Computed properties of Li4ZnN2 (R-3m)

The starting structure is a calculated one from the Open Quantum Materials Database.

Method
VASP relaxed the cell in r2SCAN, with PBE PAW potentials (Li_sv, N, Zn), a 520 eV cutoff, Gaussian smearing of 0.02 eV. That geometry also served for the hybrid HSE06 (Quantum ESPRESSO).

Computing times, on virtual CPUs of a shared AMD EPYC server
Method | k-points | One run
r2SCAN (VASP) | 8×8×8 | not given
TM (VASP) | 8×8×8 | not given
r2SCAN+D3(BJ) (GPAW) | 8×8×8 | 5.4 min on 8 CPUs
HSE06 (Quantum ESPRESSO) | 4×4×4 | not given
r2SCAN50 (VASP) | 4×4×4 | not given
One run is the wall time to compute the 7-atom cell from scratch, at fixed geometry with those k-points, plus any analysis of its bands, orbitals and charges, which differs between methods.

For the thermal conductivity, force constants were fitted to randomly displaced supercells, with k-meshes of their own, for the phonons' Boltzmann equation with three-phonon, four-phonon and isotope scattering. The crystal is perfect, ordered and at its 0 K volume, and conduction and scattering by electrons are left out. With r2SCAN or PBEsol, half of about 90 measured crystals came within a fifth and nine in ten within a factor of 2, not counting the softest and most anharmonic, for which no value is given. Heat that tunnels between modes is added, by Wigner's formula. Where no program gave Born charges under r2SCAN, PBEsol's were used, which in eleven tests changed a value by up to 4%. A learned potential lacks long-range dipole forces, and is typically 10 to 25% from DFT.

Structure
The crystal is trigonal (R-3m). Its primitive cell in POSCAR format:
Li4ZnN2
1.0
3.6009 0 0
-1.8005 -3.1185 0
0 2.079 -6.3595
Li N Zn
4 2 1
Direct
0.7985 0.5971 0.3956
0.2015 0.4029 0.6044
0.582 0.1639 0.7459
0.418 0.8361 0.2541
0.9038 0.8076 0.7115
0.0962 0.1924 0.2885
0 0 0

Properties
Method | Band gap (eV) | Formation energy (eV/atom) | Volume per atom (Å³) | Mean lattice thermal conductivity at 300 K (W/(m K))
r2SCAN | 1.44 | −0.527 | 10.20 | 6.67
HSE06 | 2.03 | n/a | n/a | n/a

In r2SCAN the gap is indirect; the valence edge is mainly N p. r2SCAN50 typically makes a semiconductor's gap 2.2 eV too wide. The hybrid r2SCAN50 in the program VASP disagrees on the band gap, giving 4.65 eV.

Stability
At 0 K, PBEsol in the program VASP finds no imaginary vibration at the zone centre.